Relaxed structures: TiTaCu2

In TiTaCu2, every Ta atom was replaced by Nb or Mo. Each began in the structure of TiTaCu2, and the atoms and the lattice relaxed within its symmetry.

TiNbCu2 (P-6m2), unstable to distortion according to a learned potential, relaxed in PBEsol (our DFT code):
{"group": "P-6m2", "cell": {"a": 2.693, "c": 9.131}, "sites": [["Cu", "2h", "1/3", "2/3", 0.2452], ["Nb", "1b", 0, 0, 0.5], ["Ti", "1a", 0, 0, 0]]}

TiNbCu2 (P-6m2), unstable to distortion according to a learned potential, relaxed in PBE (GPAW):
{"group": "P-6m2", "cell": {"a": 2.741, "c": 9.254}, "sites": [["Cu", "2h", "1/3", "2/3", 0.2456], ["Nb", "1b", 0, 0, 0.5], ["Ti", "1a", 0, 0, 0]]}

TiMoCu2 (P-6m2), unstable to distortion according to a learned potential, relaxed in PBEsol (our DFT code):
{"group": "P-6m2", "cell": {"a": 2.64, "c": 9.056}, "sites": [["Cu", "2h", "1/3", "2/3", 0.2507], ["Mo", "1b", 0, 0, 0.5], ["Ti", "1a", 0, 0, 0]]}

TiMoCu2 (P-6m2), unstable to distortion according to a learned potential, relaxed in PBE (GPAW):
{"group": "P-6m2", "cell": {"a": 2.683, "c": 9.197}, "sites": [["Cu", "2h", "1/3", "2/3", 0.2509], ["Mo", "1b", 0, 0, 0.5], ["Ti", "1a", 0, 0, 0]]}

TiMoCu2 (P-6m2), held on the lattice of TiTaCu2, relaxed in r2SCAN (our DFT code):
{"group": "P-6m2", "cell": {"a": 2.743, "c": 9.076}, "sites": [["Cu", "2h", "1/3", "2/3", 0.2515], ["Mo", "1b", 0, 0, 0.5], ["Ti", "1a", 0, 0, 0]]}

TiMoCu2 (P-6m2), held on the lattice of TiTaCu2, relaxed in PBEsol (our DFT code):
{"group": "P-6m2", "cell": {"a": 2.719, "c": 9.044}, "sites": [["Cu", "2h", "1/3", "2/3", 0.2521], ["Mo", "1b", 0, 0, 0.5], ["Ti", "1a", 0, 0, 0]]}

TiMoCu2 (P-6m2), held on the lattice of TiTaCu2, relaxed in PBE (GPAW):
{"group": "P-6m2", "cell": {"a": 2.77, "c": 9.169}, "sites": [["Cu", "2h", "1/3", "2/3", 0.252], ["Mo", "1b", 0, 0, 0.5], ["Ti", "1a", 0, 0, 0]]}
